CsCN5O2 (Cc)

CsCN5O2 was modelled from RbCN5O2 (Cc) by replacing Rb by Cs.

The geometry is from HSE06 (VASP, 520 eV cutoff) under symmetry constraints. Single-point runs followed with G0W0@PBE (VASP). Values from r2SCAN (VASP) follow a separate relaxation.

Computing times, on virtual CPUs of a shared Intel Xeon server
Method | k-points | One run
HSE06 (VASP) | 3×3×2 | 8 min on 16 CPUs
r2SCAN (VASP) | 4×4×3 | 5.6 min on 2 CPUs
revTPSS (VASP) | 4×4×3 | 8.4 min on 2 CPUs
TASK (VASP) | 4×4×3 | 5.2 min on 2 CPUs
HSE03 (VASP) | 3×3×2 | 4.4 min on 16 CPUs
G0W0@PBE (VASP) | 3×3×2 | 58 min on 16 CPUs
evGW0@PBEsol (VASP) | 3×3×1 | 16 min on 16 CPUs
G0W0+BSE (VASP) | 4×4×3 | 36 min on 16 CPUs
One run is the wall time to compute the 18-atom cell from scratch, at fixed geometry with those k-points, plus any analysis of its bands, orbitals and charges, which differs between methods. Semilocal runs correct the energies, forces and stresses of HSE06 (VASP) for a coarse k-mesh, and a single run's time leaves them out. The time of a method with +BSE in its name includes its semilocal bands and screening, but not the run whose gap it borrows.

The G0W0@PBE gap is rough, as its basis and k-mesh aren't fully converged. The formation energy's elemental references include diamond-cubic C. The HSE06 k-mesh is coarse, which can put its gap about 0.05 eV off.

data_CsCN5O2
_symmetry_space_group_name_H-M 'Cc'
_symmetry_Int_Tables_number 9
_cell_length_a 12.593
_cell_length_b 5.554
_cell_length_c 9.215
_cell_angle_alpha 90
_cell_angle_beta 94.99
_cell_angle_gamma 90
loop_
_atom_site_label
_atom_site_fract_x
_atom_site_fract_y
_atom_site_fract_z
C1 0.2489 0.732 0.2786
N1 0.1414 0.5195 0.1521
N2 0.1457 0.7109 0.2373
N3 0.2383 0.4315 0.1437
N4 0.292 0.082 0.8725
N5 0.3083 0.5632 0.2236
O1 0.2309 0.0655 0.4179
O2 0.3891 0.0798 0.9022
Cs1 0.0005 0.0849 0.0031

C has 3 N at 1.33 to 1.42 Å.

Band gap (eV): HSE06 gives 4.47, G0W0@PBE gives 6.42, r2SCAN gives 3.13
Formation energy (eV/atom): HSE06 gives −0.135, r2SCAN gives −0.182
Volume per atom (Å³): HSE06 gives 17.84, r2SCAN gives 16.66

In HSE06 the valence edge is mainly N p; the conduction edge is mainly N p and O p. The self-consistent evGW0@PBEsol in the program VASP gives a band gap of 7.01 eV. Excitons were added by the Bethe-Salpeter equation (G0W0+BSE, in VASP), on PBEsol bands moved rigidly to the gap of G0W0@PBE. In tests, such excitons' binding energies lay up to 35% above those of published calculations. The ions are held still. In a polar crystal their screening weakens the real binding, at times severalfold if it is well under 1 eV. Too narrow a borrowed gap puts the excitons too low by as much, and an index too high. In G0W0+BSE, the lowest direct exciton's binding energy is 3.88 eV and the lowest bright exciton's energy is 4.94 eV. The binding energy counts from the smallest direct gap, and that exciton is dark or weak.

At 0 K, the machine-learned potential SevenNet-0 finds no imaginary vibration in a supercell of 72 atoms.